CaAu4Pt2 (I4/mmm)

This crystal was modelled from CaAu4Ag2 (I4/mmm) by replacing Ag by Pt.

Method
We optimised the atoms and lattice with plane-wave r2SCAN in VASP, keeping the symmetry. For comparison we relaxed it with PBEsol (VASP) and the machine-learned potential PET-OMAD-S.

Computing times, on virtual CPUs of a shared Intel Xeon server
Method | k-points | One run
r2SCAN (VASP) | 9×9×9 | 3.1 min on 2 CPUs
PBEsol (VASP) | 9×9×9 | 2.2 min on 1 CPU
PET-OMAD-S | n/a | under 1 s on 1 CPU
One run is the wall time to compute the 7-atom cell from scratch, at fixed geometry with those k-points, plus any analysis of its bands, orbitals and charges, which differs between methods.

The density of states is a broadened average over interpolated bands, and can be 20% or more from the value at the Fermi level itself.

Structure
data_CaAu4Pt2
_symmetry_space_group_name_H-M 'I4/mmm'
_symmetry_Int_Tables_number 139
_cell_length_a 6.904
_cell_length_b 6.904
_cell_length_c 5.464
_cell_angle_alpha 90
_cell_angle_beta 90
_cell_angle_gamma 90
loop_
_atom_site_label
_atom_site_fract_x
_atom_site_fract_y
_atom_site_fract_z
Ca1 0 0 0
Pt1 0 0.5 0.25
Au1 0.2979 0.2979 0

Stability
At 0 K, PET-OMAD-S finds no imaginary vibration in a supercell of 56 atoms.

Properties
Property | Method and value
Formation energy (eV/atom) | r2SCAN gives −0.411, PBEsol gives −0.362, PET-OMAD-S gives −0.359
Volume per atom (Å³) | r2SCAN gives 18.60, PBEsol gives 18.10, PET-OMAD-S gives 18.08
Bulk modulus (GPa) | PET-OMAD-S gives 152
Density of states at E_F (states/eV per atom) | r2SCAN gives 0.38, PBEsol gives 0.41

It has no band gap in r2SCAN, and the states at the Fermi level are mainly Pt d and Au d.